Relaxed structures: MgSn2GeO4

Sheets with different numbers of layers were taken from layered MgSn2GeO4, stacked as in the bulk. Each sheet stands free in vacuum, and its atoms and in-plane lattice relaxed.

A sheet of MgSn2GeO4 (Pm), 1 layer, relaxed in rVV10:
8
Lattice="4.0386 0 0 0 7.2379 0 0 0 15.3759" pbc="T T F"
Sn 2.019 1.631 6.465
Ge 2.019 5.42 6.625
O 0 1.654 7.542
O 0 5.452 7.458
O 2.019 3.624 7.695
O 2.019 7.079 7.818
Mg 0 3.573 7.999
Sn 0 7.118 8.857

A sheet of MgSn2GeO4 (Pm), 2 layers, relaxed in rVV10:
16
Lattice="4.0117 0 0 0 7.3159 0 0 0 20.1619" pbc="T T F"
Sn 2.006 1.609 6.47
Ge 2.006 5.42 6.633
O 0 5.45 7.501
O 0 1.633 7.572
O 2.006 3.607 7.637
O 2.006 7.116 7.819
Mg 0 3.559 8.045
Sn 0 7.159 8.844
Sn 2.006 5.152 11.278
Ge 2.006 1.749 11.409
O 0 1.762 12.255
O 0 5.202 12.381
O 2.006 7.21 12.351
O 2.006 3.37 12.665
Mg 0 7.16 12.651
Sn 0 3.412 13.695
